Crystal record: Nb2ZnCl6 (C2/m)

This crystal was derived from V2CdCl6 (C2/m) by replacing V by Nb, then replacing Cd by Zn.

Structure relaxed by r2SCAN+D3(BJ) in a DFT program. Relaxed separately: the hybrid HSE06+D3(BJ) and rVV10.

Computing times, on virtual CPUs of a shared AMD EPYC server
Method | k-points | One run
r2SCAN+D3(BJ) | 9×9×4 | 1.9 min on 1 CPU
rVV10 | 9×9×4 | 60 s on 1 CPU
r2SCAN+D3(BJ)+SOC | 9×9×4 | 2.1 min on 2 CPUs
HSE06+D3(BJ) | 9×9×4 | 55 s on 8 CPUs
PBEsol+DMFT (w2dynamics) | 10×10×4 | not given
One run is the wall time to compute the 9-atom cell from scratch, at fixed geometry with those k-points, plus any analysis of its bands, orbitals and charges, which differs between methods. DMFT's k-points and times are for primitive cells, which can have fewer atoms, and one run covers its bands and all the iterations of its loop.

HSE06+D3(BJ): In tests on layered crystals, this functional made a layer's own lattice about 1% too small, and put the layers about 3% too close. HSE06+D3(BJ) tends to make a metal's bands too wide and its moments too large, so a GGA is often nearer to measurement. The density of states is a broadened average over interpolated bands, and can be 20% or more from the value at the Fermi level itself.

The crystal is monoclinic (C2/m). Its primitive cell in extended XYZ format, in Å:
9
Lattice="0 -3.3504 0 -6.9287 1.6752 -0.0722 2.8951 0 -7.9484" pbc="T T T"
Cl -4.4 -1.675 -5.596
Cl 0.366 0 -2.425
Cl -0.615 -1.675 -5.209
Cl -3.419 0 -2.811
Cl -1.731 -1.675 -0.355
Cl -2.302 0 -7.666
Nb -1.573 -1.675 -2.972
Nb -2.46 0 -5.049
Zn 0 0 0

At 0 K, r2SCAN+D3(BJ) finds no imaginary vibration at the zone centre.

Property | r2SCAN+D3(BJ) | HSE06+D3(BJ) | rVV10
Formation energy (eV/atom) | −1.387 | −1.276 | −1.275
Volume per atom (Å³) | 20.58 | 19.73 | 21.11
Bulk modulus (GPa) | n/a | 41 | 36
Density of states at E_F (states/eV per atom) | 0.29 | 0.25 | 0.29
Shear modulus (GPa) | n/a | 23 | 18
Highest phonon at Γ (cm⁻¹) | 349 | 364 | 335

It has no band gap in r2SCAN+D3(BJ), and the states at the Fermi level are mainly Nb d. It has none in HSE06+D3(BJ) either. Dynamical mean-field theory (PBEsol+DMFT in w2dynamics; U = 3.1 eV and J = 0.48 eV on Nb d; a static U of 4 eV on Cl p) describes the paramagnet at 600 K. Such results depend on U and J, and some true Mott insulators stay metals. The paramagnet is a Fermi liquid. It has a mass enhancement of 1.4 and no large unscreened d moment.